Relaxed structures: AgAuSn

A uniaxial stress strained AgAuSn along [110]. Positive strain is tensile. Indices refer to the conventional cell of the ordered crystal (I4/mmm). On the tetragonal axes of the simpler crystal in which Sn and Au aren't told apart, [110] is of the type <100>. The atoms and the rest of the lattice relaxed, so that the only stress is the imposed one.

AgAuSn (I4/mmm), -3% uniaxial strain along [110], relaxed in PBEsol:
{"group": "Fmmm", "cell": {"a": 5.628, "b": 5.758, "c": 14.485}, "sites": [["Ag", "8e", 0.25, 0.25, 0], ["Au", "8i", 0, 0, 0.1388], ["Sn", "8i", 0, 0, 0.3301]]}

AgAuSn (I4/mmm), -1.5% uniaxial strain along [110], relaxed in PBEsol:
{"group": "Fmmm", "cell": {"a": 5.715, "b": 5.769, "c": 14.31}, "sites": [["Ag", "8e", 0.25, 0.25, 0], ["Au", "8i", 0, 0, 0.1393], ["Sn", "8i", 0, 0, 0.3318]]}

AgAuSn (I4/mmm), +1.5% uniaxial strain along [110], relaxed in PBEsol:
{"group": "Fmmm", "cell": {"a": 5.796, "b": 5.889, "c": 13.953}, "sites": [["Ag", "8e", 0.25, 0.25, 0], ["Au", "8i", 0, 0, 0.1404], ["Sn", "8i", 0, 0, 0.3356]]}

AgAuSn (I4/mmm), +3% uniaxial strain along [110], relaxed in PBEsol:
{"group": "Fmmm", "cell": {"a": 5.789, "b": 5.976, "c": 13.827}, "sites": [["Ag", "8e", 0.25, 0.25, 0], ["Au", "8i", 0, 0, 0.1403], ["Sn", "8i", 0, 0, 0.3367]]}

AgAuSn (I4/mmm), +3% uniaxial strain along [110], other dimensions held, relaxed in PBEsol:
{"group": "Fmmm", "cell": {"a": 5.802, "b": 5.976, "c": 14.06}, "sites": [["Ag", "8e", 0.25, 0.25, 0], ["Au", "8i", 0, 0, 0.1398], ["Sn", "8i", 0, 0, 0.3353]]}
